Relaxed structures: Cu2ZnGeSe4

Biaxial strain was applied to Cu2ZnGeSe4 in the (001) plane. Positive strain is tensile. The atoms and the rest of the lattice relaxed, so that the only stress is the imposed one.

Cu2ZnGeSe4 (I-4), -0.75% biaxial strain in the (001) plane, relaxed in PBEsol (GPAW):
{"group": "I-4", "cell": {"a": 5.53, "c": 11.18}, "sites": [["Cu", "2a", 0, 0, 0], ["Cu", "2c", 0, 0.5, 0.25], ["Ge", "2d", 0, 0.5, 0.75], ["Se", "8g", 0.2428, 0.2474, 0.1249], ["Zn", "2b", 0, 0, 0.5]]}

Cu2ZnGeSe4 (I-4), -1.5% biaxial strain in the (001) plane, relaxed in PBEsol (GPAW):
{"group": "I-4", "cell": {"a": 5.488, "c": 11.283}, "sites": [["Cu", "2a", 0, 0, 0], ["Cu", "2c", 0, 0.5, 0.25], ["Ge", "2d", 0, 0.5, 0.75], ["Se", "8g", 0.2424, 0.2477, 0.1251], ["Zn", "2b", 0, 0, 0.5]]}

Cu2ZnGeSe4 (I-4), -2.25% biaxial strain in the (001) plane, relaxed in PBEsol (GPAW):
{"group": "I-4", "cell": {"a": 5.446, "c": 11.385}, "sites": [["Cu", "2a", 0, 0, 0], ["Cu", "2c", 0, 0.5, 0.25], ["Ge", "2d", 0, 0.5, 0.75], ["Se", "8g", 0.242, 0.2479, 0.1252], ["Zn", "2b", 0, 0, 0.5]]}

Cu2ZnGeSe4 (I-4), -2.25% biaxial strain in the (001) plane, other dimensions held, relaxed in PBEsol (GPAW):
{"group": "I-4", "cell": {"a": 5.446, "c": 11.077}, "sites": [["Cu", "2a", 0, 0, 0], ["Cu", "2c", 0, 0.5, 0.25], ["Ge", "2d", 0, 0.5, 0.75], ["Se", "8g", 0.2424, 0.248, 0.1248], ["Zn", "2b", 0, 0, 0.5]]}
